Relaxed structures: Y5CSe4

In Y5CSe4, every C atom was replaced by B, O or Si. Each began in the structure of Y5CSe4, and the atoms and the lattice relaxed within its symmetry.

Y5CSe4 (I4/m), relaxed in LDA (GPAW):
{"group": "I4/m", "cell": {"a": 8.742, "c": 5.52}, "sites": [["C", "2a", 0, 0, 0], ["Se", "8h", 0.0904, 0.3063, 0.5], ["Y", "2b", 0, 0, 0.5], ["Y", "8h", 0.0925, 0.2631, 0]]}

Y5CSe4 (I4/m), relaxed in r2SCAN+D3(BJ)-ATM (our DFT code):
{"group": "I4/m", "cell": {"a": 8.911, "c": 5.625}, "sites": [["C", "2a", 0, 0, 0], ["Se", "8h", 0.0916, 0.3055, 0.5], ["Y", "2b", 0, 0, 0.5], ["Y", "8h", 0.091, 0.2617, 0]]}

Y5BSe4 (I4/m), relaxed in PBEsol (our DFT code):
{"group": "I4/m", "cell": {"a": 8.919, "c": 5.618}, "sites": [["B", "2a", 0, 0, 0], ["Se", "8h", 0.0923, 0.3047, 0.5], ["Y", "2b", 0, 0, 0.5], ["Y", "8h", 0.093, 0.272, 0]]}

Y5BSe4 (I4/m), relaxed in r2SCAN+D3(BJ)-ATM (our DFT code):
{"group": "I4/m", "cell": {"a": 9.005, "c": 5.668}, "sites": [["B", "2a", 0, 0, 0], ["Se", "8h", 0.093, 0.3045, 0.5], ["Y", "2b", 0, 0, 0.5], ["Y", "8h", 0.0919, 0.2702, 0]]}

Y5OSe4 (I4/m), relaxed in PBEsol (our DFT code):
{"group": "I4/m", "cell": {"a": 8.715, "c": 5.574}, "sites": [["O", "2a", 0, 0, 0], ["Se", "8h", 0.0881, 0.3085, 0.5], ["Y", "2b", 0, 0, 0.5], ["Y", "8h", 0.0942, 0.2606, 0]]}

Y5OSe4 (I4/m), relaxed in r2SCAN+D3(BJ)-ATM (our DFT code):
{"group": "I4/m", "cell": {"a": 8.784, "c": 5.622}, "sites": [["O", "2a", 0, 0, 0], ["Se", "8h", 0.0894, 0.307, 0.5], ["Y", "2b", 0, 0, 0.5], ["Y", "8h", 0.0932, 0.2615, 0]]}

Y5SiSe4 (I4/m), relaxed in PBEsol (our DFT code):
{"group": "I4/m", "cell": {"a": 9.053, "c": 5.691}, "sites": [["Se", "8h", 0.0973, 0.3024, 0.5], ["Si", "2a", 0, 0, 0], ["Y", "2b", 0, 0, 0.5], ["Y", "8h", 0.0973, 0.2906, 0]]}

Y5SiSe4 (I4/m), relaxed in LDA (GPAW):
{"group": "I4/m", "cell": {"a": 8.959, "c": 5.635}, "sites": [["Se", "8h", 0.0976, 0.302, 0.5], ["Si", "2a", 0, 0, 0], ["Y", "2b", 0, 0, 0.5], ["Y", "8h", 0.0975, 0.2917, 0]]}

Y5SiSe4 (I4/m), relaxed in r2SCAN+D3(BJ)-ATM (our DFT code):
{"group": "I4/m", "cell": {"a": 9.136, "c": 5.742}, "sites": [["Se", "8h", 0.0969, 0.3029, 0.5], ["Si", "2a", 0, 0, 0], ["Y", "2b", 0, 0, 0.5], ["Y", "8h", 0.0965, 0.2881, 0]]}
